Relaxed structures: SrMg2InGe

Films of SrMg2InGe with (100) faces were cut to different thicknesses. Each has the bulk's composition, and bare surfaces. Indices refer to the conventional cell of the ordered crystal (I4mm). The in-plane lattice was held at the bulk's, and all atoms relaxed.

SrMg2InGe (I4mm), relaxed in r2SCAN+SOC:
{"group": "I4mm", "cell": {"a": 4.577, "c": 12.162}, "sites": [["Ge", "2a", 0, 0, 0.3923], ["In", "2a", 0, 0, 0.6142], ["Mg", "4b", 0, 0.5, 0.2627], ["Sr", "2a", 0, 0, 0.9996]]}

The (100) surface of SrMg2InGe (I4mm), 4.5 Å film, relaxed in r2SCAN:
10
Lattice="4.5776 0 0 0 12.1639 0 0 0 15.2662" pbc="T T F"
Mg 0 9.201 6.189
In 2.289 10.918 6.361
Sr 2.289 5.833 6.608
Mg 0 2.726 6.76
Ge 2.289 1.348 7.122
Ge 0 7.43 8.144
Mg 2.289 8.808 8.506
Sr 0 11.915 8.659
In 0 4.836 8.905
Mg 2.289 3.119 9.078

The (100) surface of SrMg2InGe (I4mm), 4.5 Å film, relaxed in PBEsol:
10
Lattice="4.5326 0 0 0 12.173 0 0 0 15.2662" pbc="T T F"
Mg 0 9.173 6.169
In 2.266 10.92 6.336
Sr 2.266 5.85 6.652
Mg 0 2.763 6.755
Ge 2.266 1.343 7.099
Ge 0 7.43 8.167
Mg 2.266 8.849 8.511
Sr 0 11.937 8.614
In 0 4.833 8.93
Mg 2.266 3.086 9.097

The (100) surface of SrMg2InGe (I4mm), 4.5 Å film, relaxed in r2SCAN+SOC:
10
Lattice="4.5767 0 0 0 12.1619 0 0 0 15.2662" pbc="T T F"
Mg 0 9.207 6.188
In 2.288 10.917 6.372
Sr 2.288 5.829 6.598
Mg 0 2.72 6.763
Ge 2.288 1.347 7.133
Ge 0 7.428 8.134
Mg 2.288 8.801 8.503
Sr 0 11.91 8.669
In 0 4.836 8.894
Mg 2.288 3.126 9.079

The (100) surface of SrMg2InGe (I4mm), 6.8 Å film, relaxed in r2SCAN:
15
Lattice="4.5776 0 0 0 12.1639 0 0 0 17.5324" pbc="T T F"
Mg 0 2.645 6.323
In 2.289 10.925 6.36
Ge 2.289 1.36 6.475
Mg 0 9.15 6.647
Sr 2.289 5.988 6.724
Sr 0 0.124 8.766
Mg 2.289 2.784 8.766
In 0 4.525 8.766
Ge 0 7.356 8.766
Mg 2.289 9.075 8.766
Sr 2.289 5.988 10.809
Mg 0 9.15 10.885
Ge 2.289 1.36 11.057
Mg 0 2.645 11.21
In 2.289 10.925 11.173

The (100) surface of SrMg2InGe (I4mm), 6.8 Å film, relaxed in PBEsol:
15
Lattice="4.5326 0 0 0 12.173 0 0 0 17.5324" pbc="T T F"
Mg 0 2.676 6.34
In 2.266 10.931 6.376
Ge 2.266 1.35 6.469
Mg 0 9.141 6.635
Sr 2.266 6.003 6.759
Sr 0 0.126 8.766
Mg 2.266 2.769 8.766
In 0 4.525 8.766
Ge 0 7.347 8.766
Mg 2.266 9.089 8.766
Sr 2.266 6.003 10.774
Mg 0 9.141 10.897
Ge 2.266 1.35 11.064
Mg 0 2.676 11.193
In 2.266 10.931 11.156

The (100) surface of SrMg2InGe (I4mm), 6.8 Å film, relaxed in r2SCAN+SOC:
15
Lattice="4.5767 0 0 0 12.1619 0 0 0 17.5324" pbc="T T F"
Mg 0 2.644 6.325
In 2.288 10.921 6.361
Ge 2.288 1.358 6.475
Mg 0 9.147 6.639
Sr 2.288 5.991 6.725
Sr 0 0.118 8.766
Mg 2.288 2.783 8.766
In 0 4.527 8.766
Ge 0 7.359 8.766
Mg 2.288 9.077 8.766
Sr 2.288 5.991 10.808
Mg 0 9.147 10.894
Ge 2.288 1.358 11.058
Mg 0 2.644 11.207
In 2.288 10.921 11.171

The (100) surface of SrMg2InGe (I4mm), 9.1 Å film, relaxed in r2SCAN:
20
Lattice="4.5776 0 0 0 12.1639 0 0 0 19.7987" pbc="T T F"
Mg 0 2.603 6.4
In 2.289 10.884 6.42
Mg 0 9.158 6.501
Ge 2.289 1.314 6.604
Sr 2.289 6.077 6.662
In 0 4.614 8.58
Ge 0 7.411 8.591
Mg 2.289 9.039 8.75
Mg 2.289 2.859 8.809
Sr 0 0.013 8.865
Sr 2.289 6.095 10.933
Mg 0 2.957 11.049
Mg 0 8.941 10.99
Ge 2.289 1.329 11.207
In 2.289 10.696 11.219
Sr 0 12.159 13.137
Ge 0 7.396 13.194
Mg 2.289 3.076 13.297
In 0 4.802 13.378
Mg 2.289 8.685 13.398

The (100) surface of SrMg2InGe (I4mm), 9.1 Å film, relaxed in PBEsol:
20
Lattice="4.5326 0 0 0 12.173 0 0 0 19.7987" pbc="T T F"
Mg 0 2.641 6.429
In 2.266 10.894 6.419
Mg 0 9.147 6.498
Ge 2.266 1.309 6.628
Sr 2.266 6.076 6.709
In 0 4.623 8.616
Ge 0 7.399 8.601
Mg 2.266 9.049 8.745
Mg 2.266 2.852 8.832
Sr 0 0.022 8.858
Sr 2.266 6.109 10.941
Mg 0 8.938 10.967
Mg 0 2.963 11.054
Ge 2.266 1.313 11.198
In 2.266 10.71 11.182
Sr 0 12.163 13.09
Ge 0 7.395 13.17
Mg 2.266 3.06 13.301
In 0 4.807 13.38
Mg 2.266 8.727 13.369

The (100) surface of SrMg2InGe (I4mm), 9.1 Å film, relaxed in r2SCAN+SOC:
20
Lattice="4.5767 0 0 0 12.1619 0 0 0 19.7987" pbc="T T F"
Mg 0 2.603 6.401
In 2.288 10.882 6.42
Mg 0 9.158 6.498
Ge 2.288 1.313 6.607
Sr 2.288 6.076 6.661
In 0 4.613 8.581
Ge 0 7.41 8.59
Mg 2.288 9.038 8.749
Mg 2.288 2.858 8.811
Sr 0 0.012 8.864
Sr 2.288 6.093 10.934
Mg 0 2.957 11.05
Mg 0 8.939 10.988
Ge 2.288 1.329 11.209
In 2.288 10.694 11.218
Sr 0 12.157 13.137
Ge 0 7.394 13.192
Mg 2.288 3.077 13.301
In 0 4.801 13.378
Mg 2.288 8.684 13.398
